Relaxed structures: NbW5Mo2

One point defect at a time was put into NbW5Mo2: Mo vacancy; W vacancy (next to 2 Nb and 6 W); W vacancy (next to 2 Mo, 1 Nb and 5 W). The perfect cell has 24 atoms. Its lattice was held, and the atoms relaxed.

NbW5Mo2 (C2/m), relaxed in r2SCAN:
{"group": "C2/m", "cell": {"a": 5.502, "b": 18.002, "c": 2.75, "beta": 109.48}, "sites": [["Mo", "4g", 0, 0.2504, 0], ["Nb", "2a", 0, 0, 0], ["W", "2b", 0, 0.5, 0], ["W", "8j", 0.2492, 0.3733, 0.4977]]}

NbW5Mo2 (C2/m), relaxed in PBEsol:
{"group": "C2/m", "cell": {"a": 5.473, "b": 17.897, "c": 2.735, "beta": 109.49}, "sites": [["Mo", "4g", 0, 0.2503, 0], ["Nb", "2a", 0, 0, 0], ["W", "2b", 0, 0.5, 0], ["W", "8j", 0.2493, 0.3733, 0.4981]]}

A neutral Mo vacancy in NbW5Mo2 (C2/m), 24-atom cell, relaxed in r2SCAN:
23
Lattice="3.6682 0 5.1846 -6.4195 0 2.5924 1.8341 -9.0011 2.5923" pbc="T T T"
Mo -0.941 -4.51 2.58
Mo 1.824 -4.492 2.612
Nb -0.917 -0.009 2.59
W -2.76 -6.701 3.879
W -0.013 -6.719 3.889
W -5.483 -2.308 3.888
W -2.76 -2.298 3.864
W -0.009 -2.282 3.904
W -1.834 -8.995 5.185
W 3.666 -8.994 5.187
Mo -1.834 -4.507 5.185
Mo 0.927 -4.492 5.165
Nb 3.668 -0.009 5.187
W -3.655 -6.719 6.48
W -0.909 -6.701 6.491
W 1.824 -6.696 6.49
W -3.66 -2.282 6.465
W -0.908 -2.298 6.505
W 1.815 -2.308 6.481
Nb 0 -8.999 7.777
W 2.754 -8.994 7.774
Mo -2.728 -4.51 7.789
W -1.824 -6.696 9.064

A neutral Mo vacancy in NbW5Mo2 (C2/m), 24-atom cell, relaxed in PBEsol:
23
Lattice="3.6479 0 5.1561 -6.3848 0 2.5788 1.8239 -8.9484 2.578" pbc="T T T"
Mo -0.932 -4.482 2.569
Mo 1.813 -4.467 2.593
Nb -0.912 -0.007 2.576
W -2.746 -2.288 3.844
W -2.746 -6.659 3.856
W -0.013 -6.678 3.869
W -5.455 -2.291 3.866
W -0.009 -2.271 3.882
Mo 0.922 -4.467 5.141
W -1.825 -8.939 5.157
W 3.646 -8.942 5.158
Mo -1.825 -4.481 5.157
Nb -1.825 -0.001 5.157
Nb 3.648 -0.007 5.158
W -3.636 -6.678 6.444
W -3.641 -2.271 6.432
W 1.805 -2.291 6.447
W -0.903 -6.659 6.457
W 1.814 -6.659 6.454
W -0.903 -2.288 6.469
W 2.737 -8.942 7.732
Mo -2.717 -4.482 7.744
W -1.815 -6.659 9.016

A neutral W vacancy (next to 2 Nb and 6 W) in NbW5Mo2 (C2/m), 24-atom cell, relaxed in r2SCAN:
{"group": "C2/m", "cell": {"a": 6.351, "b": 18.002, "c": 6.923, "beta": 103.29}, "sites": [["Mo", "4g", 0, 0.2495, 0], ["Mo", "8j", 0.1656, 0.2499, 0.6643], ["Nb", "2a", 0, 0, 0], ["Nb", "4i", 0.1586, 0.5, 0.6754], ["W", "4i", 0.1648, 0, 0.6645], ["W", "8j", 0.0827, 0.126, 0.3308], ["W", "8j", 0.0869, 0.3738, 0.3325], ["W", "8j", 0.2466, 0.3733, 0.9992]]}

A neutral W vacancy (next to 2 Nb and 6 W) in NbW5Mo2 (C2/m), 24-atom cell, relaxed in PBEsol:
{"group": "C2/m", "cell": {"a": 6.316, "b": 17.897, "c": 6.886, "beta": 103.29}, "sites": [["Mo", "4h", 0, 0.2506, 0.5], ["Mo", "8j", 0.1656, 0.2501, 0.1644], ["Nb", "2d", 0, 0.5, 0.5], ["Nb", "4i", 0.1592, 0, 0.1751], ["W", "4i", 0.1653, 0.5, 0.1647], ["W", "8j", 0.0827, 0.374, 0.8309], ["W", "8j", 0.0864, 0.1262, 0.8324], ["W", "8j", 0.2467, 0.1265, 0.4993]]}

A neutral W vacancy (next to 2 Mo, 1 Nb and 5 W) in NbW5Mo2 (C2/m), 24-atom cell, relaxed in r2SCAN:
23
Lattice="3.6682 0 5.1846 -6.4195 0 2.5924 1.8341 -9.0011 2.5923" pbc="T T T"
Mo -0.913 -4.517 2.58
Mo 1.842 -4.52 2.608
W -2.738 -6.718 3.884
W -0.006 -6.715 3.889
W -5.498 -2.301 3.894
W -2.745 -2.283 3.876
W -0.003 -2.289 3.901
W -1.828 -8.994 5.19
Nb 0.927 -8.987 5.197
Nb -4.556 -8.943 5.224
Mo -1.86 -4.528 5.194
Mo 0.927 -4.516 5.174
Mo 3.659 -4.515 5.175
W -4.566 -0.003 5.191
W -0.973 -6.727 6.454
W 1.825 -6.714 6.473
W 4.563 -6.712 6.451
W -3.671 -2.278 6.474
W -0.908 -2.282 6.485
W 1.835 -2.266 6.477
Nb -0.005 -8.99 7.791
W 2.775 -8.991 7.77
Mo -0.01 -4.504 7.779

A neutral W vacancy (next to 2 Mo, 1 Nb and 5 W) in NbW5Mo2 (C2/m), 24-atom cell, relaxed in PBEsol:
23
Lattice="3.6479 0 5.1561 -6.3848 0 2.5788 1.8239 -8.9484 2.578" pbc="T T T"
Nb 1.851 -8.894 2.615
Mo -0.907 -4.49 2.566
Mo 1.834 -4.497 2.595
W -2.725 -6.678 3.864
W -0.005 -6.675 3.868
W -5.469 -2.288 3.872
W -2.731 -2.27 3.856
W -0.002 -2.274 3.878
Mo 0.922 -4.488 5.145
Mo 3.637 -4.492 5.145
W -1.819 -8.941 5.161
Nb 0.921 -8.935 5.167
Mo -1.849 -4.499 5.167
W -0.963 -6.686 6.424
W 1.814 -6.675 6.439
W 4.54 -6.674 6.419
W -3.651 -2.263 6.44
W -0.904 -2.269 6.449
W 1.824 -2.255 6.442
W -2.72 -8.946 7.737
Nb -0.006 -8.937 7.747
W 2.759 -8.938 7.727
Mo -0.012 -4.479 7.737
